Computed properties of Mg3GaP3 (P63/mmc)

Mg3GaP3 was derived from Mg3BN3 (P63/mmc) by replacing N by P, then replacing B by Ga.

Method
We optimised the atoms and lattice with plane-wave PBE in ABINIT, keeping the symmetry. We then ran the hybrid HSE06@PBE (GPAW) on the result. For comparison we relaxed it with the machine-learned potential MACE-MPA-0 and r2SCAN (GPAW).

Computing times, on virtual CPUs of a shared server
Method | k-points | One run
PBE (ABINIT) | 6×6×1 | not given
r2SCAN (GPAW) | 6×6×1 | 10 min on 8 CPUs
HSE06@PBE (GPAW) | 4×4×1 | 1.7 min on 4 CPUs
MACE-MPA-0 | n/a | under 1 s on 1 CPU
One run is the wall time to compute the 14-atom cell from scratch, at fixed geometry with those k-points, plus any analysis of its bands, orbitals and charges, which differs between methods.

The formation energy's elemental references include orthorhombic P.

Properties
Property | Method and value
Band gap (eV) | PBE gives 0.90, HSE06@PBE gives 1.55, r2SCAN gives 1.10
Formation energy (eV/atom) | PBE gives −0.404, MACE-MPA-0 gives −0.384, r2SCAN gives −0.490
Volume per atom (Å³) | PBE gives 25.46, MACE-MPA-0 gives 25.61, r2SCAN gives 25.10
Bulk modulus (GPa) | MACE-MPA-0 gives 46
Harmonic-mean electron mass (m_e) | r2SCAN gives 0.715
Harmonic-mean hole mass (m_e) | r2SCAN gives 0.74
Highest TO phonon at Γ (cm⁻¹) | MACE-MPA-0 gives 514

In PBE the gap is indirect; the valence edge is mainly P p; the conduction edge is mainly Ga p.

Stability
At 0 K, PBE in the program VASP finds a vibration that is very soft or unstable.

Structure
Hexagonal, P63/mmc (No. 194), with a = 4.383 Å, c = 21.425 Å
Ga 2a (0, 0, 0)
P 4e (0, 0, 0.1021), 2d (2/3, 1/3, 1/4)
Mg 4f (2/3, 1/3, 0.1315), 2b (0, 0, 1/4)